Relaxed structures: Li3SH

In Li3SH, every Li atom was replaced by Na or K. Each began in the structure of Li3SH, and the atoms and the lattice relaxed within its symmetry.

Li3SH (Pm-3m), relaxed in PBEsol (Quantum ESPRESSO):
{"group": "Pm-3m", "cell": {"a": 3.765}, "sites": [["H", "1b", 0.5, 0.5, 0.5], ["Li", "3c", 0, 0.5, 0.5], ["S", "1a", 0, 0, 0]]}

Li3SH (Pm-3m), relaxed in SCAN+rVV10 (VASP):
{"group": "Pm-3m", "cell": {"a": 3.767}, "sites": [["H", "1b", 0.5, 0.5, 0.5], ["Li", "3c", 0, 0.5, 0.5], ["S", "1a", 0, 0, 0]]}

Li3SH (Pm-3m), relaxed in r2SCAN (VASP):
{"group": "Pm-3m", "cell": {"a": 3.783}, "sites": [["H", "1b", 0.5, 0.5, 0.5], ["Li", "3c", 0, 0.5, 0.5], ["S", "1a", 0, 0, 0]]}

Li3SH (Pm-3m), relaxed in HSE06 (VASP):
{"group": "Pm-3m", "cell": {"a": 3.775}, "sites": [["H", "1b", 0.5, 0.5, 0.5], ["Li", "3c", 0, 0.5, 0.5], ["S", "1a", 0, 0, 0]]}

Li3SH (Pm-3m), relaxed in LDA (SIESTA):
{"group": "Pm-3m", "cell": {"a": 3.742}, "sites": [["H", "1b", 0.5, 0.5, 0.5], ["Li", "3c", 0, 0.5, 0.5], ["S", "1a", 0, 0, 0]]}

Na3SH (Pm-3m), unstable to distortion according to a learned potential, relaxed in SCAN+rVV10 (VASP):
{"group": "Pm-3m", "cell": {"a": 4.365}, "sites": [["H", "1b", 0.5, 0.5, 0.5], ["Na", "3c", 0, 0.5, 0.5], ["S", "1a", 0, 0, 0]]}

Na3SH (Pm-3m), unstable to distortion according to a learned potential, relaxed in r2SCAN (VASP):
{"group": "Pm-3m", "cell": {"a": 4.372}, "sites": [["H", "1b", 0.5, 0.5, 0.5], ["Na", "3c", 0, 0.5, 0.5], ["S", "1a", 0, 0, 0]]}

Na3SH (Pm-3m), unstable to distortion according to a learned potential, relaxed in HSE06 (VASP):
{"group": "Pm-3m", "cell": {"a": 4.394}, "sites": [["H", "1b", 0.5, 0.5, 0.5], ["Na", "3c", 0, 0.5, 0.5], ["S", "1a", 0, 0, 0]]}

Na3SH (Pm-3m), unstable to distortion according to a learned potential, relaxed in LDA (SIESTA):
{"group": "Pm-3m", "cell": {"a": 4.307}, "sites": [["H", "1b", 0.5, 0.5, 0.5], ["Na", "3c", 0, 0.5, 0.5], ["S", "1a", 0, 0, 0]]}

K3SH (Pm-3m), unstable to distortion according to a learned potential, relaxed in SCAN+rVV10 (VASP):
{"group": "Pm-3m", "cell": {"a": 4.987}, "sites": [["H", "1b", 0.5, 0.5, 0.5], ["K", "3c", 0, 0.5, 0.5], ["S", "1a", 0, 0, 0]]}

K3SH (Pm-3m), unstable to distortion according to a learned potential, relaxed in r2SCAN (VASP):
{"group": "Pm-3m", "cell": {"a": 5.034}, "sites": [["H", "1b", 0.5, 0.5, 0.5], ["K", "3c", 0, 0.5, 0.5], ["S", "1a", 0, 0, 0]]}

K3SH (Pm-3m), unstable to distortion according to a learned potential, relaxed in HSE06 (VASP):
{"group": "Pm-3m", "cell": {"a": 5.068}, "sites": [["H", "1b", 0.5, 0.5, 0.5], ["K", "3c", 0, 0.5, 0.5], ["S", "1a", 0, 0, 0]]}

K3SH (Pm-3m), unstable to distortion according to a learned potential, relaxed in LDA (SIESTA):
{"group": "Pm-3m", "cell": {"a": 4.88}, "sites": [["H", "1b", 0.5, 0.5, 0.5], ["K", "3c", 0, 0.5, 0.5], ["S", "1a", 0, 0, 0]]}
